Relaxed structures: AuCu5Sn6

Hydrostatic pressure was applied to AuCu5Sn6. The atoms and the lattice relaxed at each pressure.

AuCu5Sn6 (P-3m1), relaxed in r2SCAN (VASP):
{"group": "P-3m1", "cell": {"a": 4.177, "c": 15.348}, "sites": [["Au", "1a", 0, 0, 0], ["Cu", "1b", 0, 0, 0.5], ["Cu", "2c", 0, 0, 0.1752], ["Cu", "2c", 0, 0, 0.3374], ["Sn", "2d", "1/3", "2/3", 0.0959], ["Sn", "2d", "1/3", "2/3", 0.4186], ["Sn", "2d", "1/3", "2/3", 0.7438]]}

AuCu5Sn6 (P-3m1), at 2 GPa, relaxed in r2SCAN (VASP):
{"group": "P-3m1", "cell": {"a": 4.149, "c": 15.235}, "sites": [["Au", "1a", 0, 0, 0], ["Cu", "1b", 0, 0, 0.5], ["Cu", "2c", 0, 0, 0.1753], ["Cu", "2c", 0, 0, 0.3375], ["Sn", "2d", "1/3", "2/3", 0.0962], ["Sn", "2d", "1/3", "2/3", 0.4188], ["Sn", "2d", "1/3", "2/3", 0.7437]]}

AuCu5Sn6 (P-3m1), at 2 GPa, relaxed in PBEsol (VASP):
{"group": "P-3m1", "cell": {"a": 4.126, "c": 15.137}, "sites": [["Au", "1a", 0, 0, 0], ["Cu", "1b", 0, 0, 0.5], ["Cu", "2c", 0, 0, 0.175], ["Cu", "2c", 0, 0, 0.3374], ["Sn", "2d", "1/3", "2/3", 0.0959], ["Sn", "2d", "1/3", "2/3", 0.4187], ["Sn", "2d", "1/3", "2/3", 0.7436]]}

AuCu5Sn6 (P-3m1), at 4 GPa, relaxed in r2SCAN (VASP):
{"group": "P-3m1", "cell": {"a": 4.122, "c": 15.136}, "sites": [["Au", "1a", 0, 0, 0], ["Cu", "1b", 0, 0, 0.5], ["Cu", "2c", 0, 0, 0.1754], ["Cu", "2c", 0, 0, 0.3376], ["Sn", "2d", "1/3", "2/3", 0.0964], ["Sn", "2d", "1/3", "2/3", 0.4189], ["Sn", "2d", "1/3", "2/3", 0.7436]]}

AuCu5Sn6 (P-3m1), at 4 GPa, relaxed in PBEsol (VASP):
{"group": "P-3m1", "cell": {"a": 4.099, "c": 15.045}, "sites": [["Au", "1a", 0, 0, 0], ["Cu", "1b", 0, 0, 0.5], ["Cu", "2c", 0, 0, 0.1751], ["Cu", "2c", 0, 0, 0.3375], ["Sn", "2d", "1/3", "2/3", 0.0961], ["Sn", "2d", "1/3", "2/3", 0.4188], ["Sn", "2d", "1/3", "2/3", 0.7436]]}

AuCu5Sn6 (P-3m1), at 8 GPa, relaxed in r2SCAN (VASP):
{"group": "P-3m1", "cell": {"a": 4.075, "c": 14.965}, "sites": [["Au", "1a", 0, 0, 0], ["Cu", "1b", 0, 0, 0.5], ["Cu", "2c", 0, 0, 0.1755], ["Cu", "2c", 0, 0, 0.3376], ["Sn", "2d", "1/3", "2/3", 0.0968], ["Sn", "2d", "1/3", "2/3", 0.4191], ["Sn", "2d", "1/3", "2/3", 0.7435]]}

AuCu5Sn6 (P-3m1), at 8 GPa, relaxed in PBEsol (VASP):
{"group": "P-3m1", "cell": {"a": 4.054, "c": 14.885}, "sites": [["Au", "1a", 0, 0, 0], ["Cu", "1b", 0, 0, 0.5], ["Cu", "2c", 0, 0, 0.1753], ["Cu", "2c", 0, 0, 0.3375], ["Sn", "2d", "1/3", "2/3", 0.0965], ["Sn", "2d", "1/3", "2/3", 0.419], ["Sn", "2d", "1/3", "2/3", 0.7434]]}
